Relaxed structures: CsRbTeF6

One point defect at a time was put into CsRbTeF6: F vacancy (2-fold site); Li interstitial. The perfect cell has 27 atoms. Its lattice was held, and the atoms relaxed.

CsRbTeF6 (P3), relaxed in r2SCAN+D4:
{"group": "P3", "cell": {"a": 6.634, "c": 4.379}, "sites": [["Cs", "1a", 0, 0, 0.0008], ["F", "3d", 0.023, 0.5694, 0.1099], ["F", "3d", 0.4101, 0.1646, 0.5298], ["Rb", "1b", "1/3", "2/3", 0.6086], ["Te", "1c", "2/3", "1/3", 0.2363]]}

A neutral F vacancy (2-fold site) in CsRbTeF6 (P3), 27-atom cell, spin-polarized, relaxed in HSE06:
26
Lattice="-3.372 -5.8404 4.5102 6.7439 0 4.5102 -3.372 5.8404 4.5102" pbc="T T T"
F 1.892 0.437 2.166
Cs -3.31 -5.736 4.435
Cs -0.022 -0.031 4.394
F 1.51 2.699 4.735
F 3.717 -0.157 4.865
F -1.814 3.329 4.92
F -3.014 -0.081 4.993
F -1.681 -3.113 5.429
Te 3.397 1.895 5.472
Te -3.38 1.973 5.563
Te 0.066 -4.033 6.075
F 0.595 -1.993 6.477
F 2.109 -4.335 6.61
F 2.136 0.998 6.663
F 3.123 3.382 6.712
F 4.69 1.316 6.809
F -1.938 1.515 6.814
F -3.666 3.454 6.807
F -4.48 1.012 6.86
Rb 0.088 3.792 7.044
Rb -3.467 -1.852 7.238
Rb 3.431 -1.902 7.213
Cs 0.06 -0.074 8.899
F 1.702 -2.698 9.493
F 1.394 2.599 9.452
F -2.847 -0.034 9.666

A neutral F vacancy (2-fold site) in CsRbTeF6 (P3), 27-atom cell, spin-polarized, relaxed in PBEsol:
26
Lattice="-3.3075 -5.7287 4.468 6.6149 0 4.468 -3.3075 5.7287 4.468" pbc="T T T"
F 1.812 0.417 2.215
Cs -3.24 -5.631 4.43
Cs -0.051 -0.003 4.395
F 1.523 2.741 4.608
F 3.617 -0.19 4.764
F -1.719 3.221 4.845
F -3.067 -0.105 4.887
F -1.67 -3.012 5.376
Te 3.338 1.853 5.398
Te -3.322 1.935 5.522
Te 0.066 -3.947 6.075
F 0.616 -1.909 6.459
F 2.115 -4.285 6.565
F 2.002 0.998 6.607
F 3.125 3.392 6.655
F -4.473 0.993 6.838
F 4.63 1.224 6.773
F -1.861 1.396 6.777
F -3.563 3.45 6.789
Rb 0.101 3.694 6.968
Rb 3.402 -1.858 7.127
Rb -3.436 -1.793 7.149
Cs 0.067 -0.095 8.832
F 1.742 -2.72 9.325
F 1.363 2.6 9.319
F -2.832 -0.049 9.554

A neutral F vacancy (2-fold site) in CsRbTeF6 (P3), 27-atom cell, spin-polarized, relaxed in r2SCAN:
26
Lattice="-3.3286 -5.7653 4.4054 6.6572 0 4.4054 -3.3286 5.7653 4.4054" pbc="T T T"
F 1.82 0.499 2.107
Cs -0.046 0.023 4.328
F 1.517 2.761 4.629
F 3.552 -0.215 4.748
F -3.119 -0.117 4.848
F -1.692 3.222 4.792
F -1.656 -2.971 5.206
Te 3.355 1.857 5.337
Te -3.343 1.951 5.404
Te 0.08 -3.952 5.854
F 2.101 -4.303 6.439
F 0.632 -1.94 6.364
F 2.046 1.035 6.553
F 3.169 3.361 6.599
F -4.486 1.057 6.729
F 4.621 1.201 6.688
F -1.92 1.398 6.66
F -3.54 3.455 6.661
Rb 0.052 3.737 6.921
Rb 3.455 -1.919 7.093
Rb -3.403 -1.797 7.075
Cs 0.11 -0.116 8.71
F 1.364 2.658 9.218
F 1.774 -2.758 9.266
F -2.843 -0.073 9.396
Cs 0.015 0.045 13.141

A neutral F vacancy (2-fold site) in CsRbTeF6 (P3), 27-atom cell, spin-polarized, relaxed in r2SCAN+D4:
26
Lattice="-3.3172 -5.7456 4.3787 6.6344 0 4.3787 -3.3172 5.7456 4.3787" pbc="T T T"
F 1.811 0.508 2.098
Cs -0.048 0.03 4.304
F 1.51 2.756 4.602
F 3.539 -0.222 4.717
F -3.112 -0.119 4.816
F -1.677 3.204 4.762
F -1.654 -2.95 5.155
Te 3.346 1.851 5.301
Te -3.333 1.943 5.37
Te 0.081 -3.933 5.799
F 0.636 -1.928 6.324
F 2.091 -4.294 6.405
F 2.041 1.03 6.521
F -1.911 1.386 6.626
F -3.524 3.449 6.626
F 3.161 3.353 6.566
F -4.475 1.053 6.697
F 4.613 1.196 6.65
Rb 0.044 3.722 6.887
Rb -3.389 -1.791 7.031
Rb 3.45 -1.915 7.053
Cs 0.108 -0.118 8.659
F 1.772 -2.742 9.206
F 1.35 2.648 9.162
F -2.839 -0.08 9.329
Cs 0.013 0.036 13.061

A neutral Li interstitial in CsRbTeF6 (P3), 27-atom cell, spin-polarized, relaxed in HSE06:
{"group": "R3", "cell": {"a": 11.681, "c": 13.531}, "sites": [["Cs", "9b", 0.0133, 0.3464, 0.6545], ["F", "9b", 0.0256, 0.134, 0.1627], ["F", "9b", 0.0257, 0.1399, 0.4872], ["F", "9b", 0.0394, 0.1918, 0.815], ["F", "9b", 0.155, 0.1284, 0.9669], ["F", "9b", 0.1756, 0.7018, 0.2928], ["F", "9b", 0.1769, 0.7031, 0.9647], ["Li", "3a", 0, 0, 0.045], ["Rb", "9b", 0.0025, 0.664, 0.7955], ["Te", "3a", 0, 0, 0.2638], ["Te", "3a", 0, 0, 0.581], ["Te", "3a", 0, 0, 0.8459]]}

A neutral Li interstitial in CsRbTeF6 (P3), 27-atom cell, spin-polarized, relaxed in PBEsol:
{"group": "R3", "cell": {"a": 11.457, "c": 13.404}, "sites": [["Cs", "9b", 0.0016, 0.3226, 0.318], ["F", "9b", 0.0235, 0.1372, 0.4928], ["F", "9b", 0.0252, 0.1494, 0.8225], ["F", "9b", 0.0409, 0.1966, 0.1433], ["F", "9b", 0.154, 0.1284, 0.2936], ["F", "9b", 0.1712, 0.6979, 0.3003], ["F", "9b", 0.1726, 0.7, 0.6342], ["Li", "3a", 0, 0, 0.3783], ["Rb", "9b", 0.0059, 0.6686, 0.4676], ["Te", "3a", 0, 0, 0.1745], ["Te", "3a", 0, 0, 0.5975], ["Te", "3a", 0, 0, 0.9196]]}

A neutral Li interstitial in CsRbTeF6 (P3), 27-atom cell, spin-polarized, relaxed in r2SCAN:
{"group": "R3", "cell": {"a": 11.531, "c": 13.216}, "sites": [["Cs", "9b", 0.004, 0.3243, 0.9868], ["F", "9b", 0.0195, 0.1336, 0.1624], ["F", "9b", 0.0225, 0.1424, 0.4849], ["F", "9b", 0.0373, 0.1937, 0.812], ["F", "9b", 0.1561, 0.133, 0.9657], ["F", "9b", 0.1684, 0.694, 0.9668], ["F", "9b", 0.1709, 0.6977, 0.2954], ["Li", "3a", 0, 0, 0.0467], ["Rb", "9b", 0.0007, 0.671, 0.1304], ["Te", "3a", 0, 0, 0.2676], ["Te", "3a", 0, 0, 0.5826], ["Te", "3a", 0, 0, 0.8432]]}

A neutral Li interstitial in CsRbTeF6 (P3), 27-atom cell, spin-polarized, relaxed in r2SCAN+D4:
{"group": "R3", "cell": {"a": 11.491, "c": 13.136}, "sites": [["Cs", "9b", 0.0047, 0.3248, 0.9868], ["F", "9b", 0.019, 0.1337, 0.1623], ["F", "9b", 0.0224, 0.1431, 0.4845], ["F", "9b", 0.0372, 0.1941, 0.8114], ["F", "9b", 0.1564, 0.1336, 0.9656], ["F", "9b", 0.1674, 0.6931, 0.9672], ["F", "9b", 0.1705, 0.6976, 0.2959], ["Li", "3a", 0, 0, 0.047], ["Rb", "9b", 0.0006, 0.6712, 0.1306], ["Te", "3a", 0, 0, 0.2683], ["Te", "3a", 0, 0, 0.5828], ["Te", "3a", 0, 0, 0.8426]]}
